Relaxed structures: Ga5Al3Sb8

In Ga5Al3Sb8, one Al atom in 6 (site 2 of 3) was replaced by Si or Ge. All runs used one cell of 32 atoms, in which the atoms and the lattice relaxed.

Ga5Al3Sb8 (Cm), relaxed in PBEsol:
{"group": "Cm", "cell": {"a": 15.024, "b": 8.675, "c": 7.497, "beta": 109.51}, "sites": [["Al", "2a", 0.0002, 0.5, 0.9999], ["Al", "2a", 0.2499, 0, 0.5003], ["Al", "2a", 0.2502, 0.5, 0.5009], ["Ga", "2a", 0.0001, 0, 0.0004], ["Ga", "4b", 0.25, 0.25, 0.0001], ["Ga", "4b", 0.5, 0.2507, 0.5], ["Sb", "2a", 0.1872, 0, 0.1239], ["Sb", "2a", 0.1881, 0.5, 0.1245], ["Sb", "2a", 0.4378, 0, 0.6232], ["Sb", "2a", 0.4381, 0.5, 0.6261], ["Sb", "4b", 0.187, 0.25, 0.6254], ["Sb", "4b", 0.4372, 0.251, 0.1249]]}

Si substituting for Al (site 2 of 3) in Ga5Al3Sb8 (Cm), 1 in 6, relaxed in r2SCAN:
32
Lattice="0 -8.726 0 7.5574 4.363 -0.0021 2.5153 -4.363 14.1739" pbc="T T T"
Ga 3.783 -6.535 0.012
Ga 7.553 -4.363 0.015
Ga 3.783 -2.191 0.012
Sb 2.521 -4.363 0.873
Sb 6.299 -2.186 0.87
Sb 2.522 0 0.922
Sb 6.299 2.186 0.87
Ga 6.283 -6.518 3.518
Al 2.537 -4.363 3.528
Ga 6.283 -2.208 3.518
Si 2.52 -8.726 3.556
Sb 1.253 -6.557 4.421
Sb 5.039 -4.363 4.444
Sb 1.253 -2.169 4.421
Sb 5.036 0 4.399
Ga 1.265 -10.894 7.099
Al 5.025 -8.726 7.09
Ga 1.265 -6.558 7.099
Ga 5.036 -4.363 7.101
Sb 7.563 0 7.944
Sb 3.777 -6.537 7.974
Sb 7.55 -4.363 7.967
Sb 3.777 -2.189 7.974
Al 7.555 -8.726 10.639
Ga 3.775 -6.539 10.639
Al 7.55 -4.363 10.637
Ga 3.775 -2.187 10.639
Sb 2.522 -8.726 11.497
Sb 6.286 -6.541 11.52
Sb 2.527 -4.363 11.527
Sb 6.286 -2.185 11.52
Al 2.518 -8.726 14.162

Si substituting for Al (site 2 of 3) in Ga5Al3Sb8 (Cm), 1 in 6, relaxed in PBEsol:
32
Lattice="0 -8.6964 0 7.5336 4.3482 -0.0018 2.5079 -4.3482 14.1141" pbc="T T T"
Ga 3.771 -6.514 0.013
Ga 7.529 -4.348 0.015
Ga 3.771 -2.183 0.013
Sb 2.514 -4.348 0.867
Sb 6.278 -2.18 0.864
Sb 2.513 0 0.916
Sb 6.278 2.18 0.864
Si 2.514 -8.696 3.539
Ga 6.263 -6.494 3.502
Al 2.531 -4.348 3.514
Ga 6.263 -2.202 3.502
Sb 1.25 -6.539 4.402
Sb 5.025 -4.348 4.43
Sb 1.25 -2.158 4.402
Sb 5.02 0 4.379
Ga 1.263 -10.855 7.071
Al 5.007 -8.696 7.063
Ga 1.263 -6.538 7.071
Ga 5.021 -4.348 7.076
Sb 3.765 -6.513 7.942
Sb 7.526 -4.348 7.934
Sb 3.765 -2.184 7.942
Sb 7.541 0 7.904
Al 7.532 -8.696 10.592
Ga 3.763 -6.516 10.596
Al 7.527 -4.348 10.596
Ga 3.763 -2.181 10.596
Sb 2.516 -8.696 11.445
Sb 6.264 -6.519 11.472
Sb 2.52 -4.348 11.478
Sb 6.264 -2.178 11.472
Al 2.51 -8.696 14.101

Ge substituting for Al (site 2 of 3) in Ga5Al3Sb8 (Cm), 1 in 6, relaxed in r2SCAN:
32
Lattice="0 -8.7349 0 7.5637 4.3674 -0.0017 2.5181 -4.3674 14.2005" pbc="T T T"
Ga 3.788 -6.54 0
Ga 7.558 -4.367 0.002
Ga 3.788 -2.194 0
Sb 2.525 -4.367 0.873
Sb 6.305 -2.189 0.871
Sb 2.524 0 0.868
Sb 6.305 2.189 0.871
Ga 6.29 -6.527 3.524
Al 2.538 -4.367 3.534
Ga 6.29 -2.208 3.524
Ge 2.519 -8.735 3.567
Sb 5.089 0 4.431
Sb 1.23 -6.519 4.452
Sb 5.044 -4.367 4.451
Sb 1.23 -2.216 4.452
Al 5.039 -8.735 7.114
Ga 8.824 -6.548 7.12
Ga 5.04 -4.367 7.112
Ga 8.824 -2.187 7.12
Sb 3.78 -6.543 7.987
Sb 7.557 -4.367 7.98
Sb 3.78 -2.192 7.987
Sb 7.568 0 7.986
Al 7.561 -8.735 10.666
Ga 3.779 -6.546 10.656
Al 7.558 -4.367 10.654
Ga 3.779 -2.189 10.656
Sb 2.524 -8.735 11.519
Sb 6.293 -6.548 11.536
Sb 2.528 -4.367 11.542
Sb 6.293 -2.187 11.536
Al 2.523 -8.735 14.188

Ge substituting for Al (site 2 of 3) in Ga5Al3Sb8 (Cm), 1 in 6, relaxed in PBEsol:
32
Lattice="0 -8.7055 0 7.5392 4.3528 -0.0019 2.5095 -4.3528 14.1433" pbc="T T T"
Ga 3.776 -6.519 0.001
Ga 7.533 -4.353 0.003
Ga 3.776 -2.187 0.001
Sb 2.518 -4.353 0.867
Sb 6.284 -2.182 0.865
Sb 2.516 0 0.863
Sb 6.284 2.182 0.865
Ga 6.268 -6.503 3.509
Al 2.532 -4.353 3.519
Ga 6.268 -2.203 3.509
Ge 2.512 -8.706 3.552
Sb 1.225 -6.499 4.434
Sb 5.029 -4.353 4.437
Sb 1.225 -2.206 4.434
Sb 5.073 0 4.411
Al 5.021 -8.706 7.088
Ga 8.797 -6.523 7.093
Ga 5.025 -4.353 7.088
Ga 8.797 -2.182 7.093
Sb 7.533 -4.353 7.948
Sb 7.546 0 7.948
Sb 3.767 -6.519 7.956
Sb 3.767 -2.186 7.956
Al 7.537 -8.706 10.622
Ga 3.765 -6.523 10.614
Al 7.534 -4.353 10.614
Ga 3.765 -2.182 10.614
Sb 2.518 -8.706 11.469
Sb 6.27 -6.526 11.489
Sb 2.521 -4.353 11.496
Sb 6.27 -2.18 11.489
Al 2.514 -8.706 14.13
